Relaxed structures: As

A uniaxial stress strained pure As along [11-20]. Positive strain is tensile. The atoms and the rest of the lattice relaxed, so that the only stress is the imposed one.

As (R-3m), relaxed in rVV10 (our DFT code):
{"group": "R-3m", "cell": {"a": 3.837, "c": 11.213}, "sites": [["As", "6c", 0, 0, 0.2248]]}

As (R-3m), relaxed in r2SCAN+rVV10 (VASP):
{"group": "R-3m", "cell": {"a": 3.766, "c": 10.689}, "sites": [["As", "6c", 0, 0, 0.2735]]}

As (R-3m), relaxed in HSE06+D3(BJ) (our DFT code):
{"group": "R-3m", "cell": {"a": 3.726, "c": 10.057}, "sites": [["As", "6c", 0, 0, 0.2705]]}

As (R-3m), +1.5% uniaxial strain along [11-20], relaxed in r2SCAN+D3(BJ) (our DFT code) (doubtful):
{"group": "C2/m", "cell": {"a": 6.473, "b": 3.81, "c": 4.105, "beta": 121.07}, "sites": [["As", "4i", 0.226, 0, 0.6799]]}

As (R-3m), +1.5% uniaxial strain along [11-20], relaxed in rVV10 (our DFT code):
{"group": "C2/m", "cell": {"a": 6.624, "b": 3.895, "c": 4.287, "beta": 120.4}, "sites": [["As", "4i", 0.2245, 0, 0.6751]]}

As (R-3m), +1.5% uniaxial strain along [11-20], relaxed in r2SCAN+rVV10 (VASP):
{"group": "C2/m", "cell": {"a": 6.494, "b": 3.822, "c": 4.119, "beta": 121.07}, "sites": [["As", "4i", 0.2261, 0, 0.6801]]}

As (R-3m), +1.5% uniaxial strain along [11-20], relaxed in HSE06+D3(BJ) (our DFT code):
{"group": "C2/m", "cell": {"a": 6.421, "b": 3.782, "c": 3.946, "beta": 122.27}, "sites": [["As", "4i", 0.2291, 0, 0.6885]]}

As (R-3m), +1.5% uniaxial strain along [11-20], relaxed in LDA (CP2K):
{"group": "C2/m", "cell": {"a": 6.485, "b": 3.818, "c": 3.933, "beta": 122.75}, "sites": [["As", "4i", 0.2304, 0, 0.6931]]}

As (R-3m), +3% uniaxial strain along [11-20], relaxed in r2SCAN+D3(BJ) (our DFT code):
{"group": "C2/m", "cell": {"a": 6.446, "b": 3.866, "c": 4.06, "beta": 120.69}, "sites": [["As", "4i", 0.2254, 0, 0.68]]}

As (R-3m), +3% uniaxial strain along [11-20], relaxed in rVV10 (our DFT code):
{"group": "C2/m", "cell": {"a": 6.599, "b": 3.952, "c": 4.239, "beta": 120.14}, "sites": [["As", "4i", 0.2243, 0, 0.6755]]}

As (R-3m), +3% uniaxial strain along [11-20], relaxed in r2SCAN+rVV10 (VASP):
{"group": "C2/m", "cell": {"a": 6.468, "b": 3.879, "c": 4.074, "beta": 120.74}, "sites": [["As", "4i", 0.2256, 0, 0.6804]]}

As (R-3m), +3% uniaxial strain along [11-20], relaxed in HSE06+D3(BJ) (our DFT code):
{"group": "C2/m", "cell": {"a": 6.388, "b": 3.838, "c": 3.913, "beta": 121.88}, "sites": [["As", "4i", 0.2289, 0, 0.6883]]}

As (R-3m), +3% uniaxial strain along [11-20], relaxed in LDA (CP2K):
{"group": "C2/m", "cell": {"a": 6.454, "b": 3.875, "c": 3.899, "beta": 122.37}, "sites": [["As", "4i", 0.2299, 0, 0.693]]}

As (R-3m), +4.5% uniaxial strain along [11-20], relaxed in r2SCAN+D3(BJ) (our DFT code):
{"group": "C2/m", "cell": {"a": 6.415, "b": 3.923, "c": 4.024, "beta": 120.33}, "sites": [["As", "4i", 0.2252, 0, 0.68]]}

As (R-3m), +4.5% uniaxial strain along [11-20], relaxed in rVV10 (our DFT code):
{"group": "C2/m", "cell": {"a": 6.57, "b": 4.01, "c": 4.199, "beta": 119.81}, "sites": [["As", "4i", 0.2241, 0, 0.6755]]}

As (R-3m), +4.5% uniaxial strain along [11-20], relaxed in r2SCAN+rVV10 (VASP):
{"group": "C2/m", "cell": {"a": 6.437, "b": 3.935, "c": 4.037, "beta": 120.35}, "sites": [["As", "4i", 0.2253, 0, 0.6802]]}

As (R-3m), +4.5% uniaxial strain along [11-20], relaxed in HSE06+D3(BJ) (our DFT code):
{"group": "C2/m", "cell": {"a": 6.359, "b": 3.894, "c": 3.879, "beta": 121.5}, "sites": [["As", "4i", 0.2285, 0, 0.688]]}

As (R-3m), +4.5% uniaxial strain along [11-20], relaxed in LDA (CP2K):
{"group": "C2/m", "cell": {"a": 6.417, "b": 3.931, "c": 3.87, "beta": 121.94}, "sites": [["As", "4i", 0.2298, 0, 0.6927]]}

As (R-3m), +4.5% uniaxial strain along [11-20], other dimensions held, relaxed in r2SCAN+D3(BJ) (our DFT code) (doubtful):
{"group": "C2/m", "cell": {"a": 6.501, "b": 3.923, "c": 4.161, "beta": 121.39}, "sites": [["As", "4i", 0.2263, 0, 0.6756]]}

As (R-3m), +4.5% uniaxial strain along [11-20], other dimensions held, relaxed in rVV10 (our DFT code):
{"group": "C2/m", "cell": {"a": 6.646, "b": 4.01, "c": 4.345, "beta": 120.66}, "sites": [["As", "4i", 0.225, 0, 0.6711]]}

As (R-3m), +4.5% uniaxial strain along [11-20], other dimensions held, relaxed in r2SCAN+rVV10 (VASP):
{"group": "C2/m", "cell": {"a": 6.522, "b": 3.935, "c": 4.174, "beta": 121.39}, "sites": [["As", "4i", 0.2264, 0, 0.6758]]}

As (R-3m), +4.5% uniaxial strain along [11-20], other dimensions held, relaxed in HSE06+D3(BJ) (our DFT code):
{"group": "C2/m", "cell": {"a": 6.454, "b": 3.894, "c": 3.983, "beta": 122.69}, "sites": [["As", "4i", 0.2295, 0, 0.685]]}

As (R-3m), +4.5% uniaxial strain along [11-20], other dimensions held, relaxed in LDA (CP2K):
{"group": "C2/m", "cell": {"a": 6.516, "b": 3.931, "c": 3.97, "beta": 123.17}, "sites": [["As", "4i", 0.2309, 0, 0.6895]]}
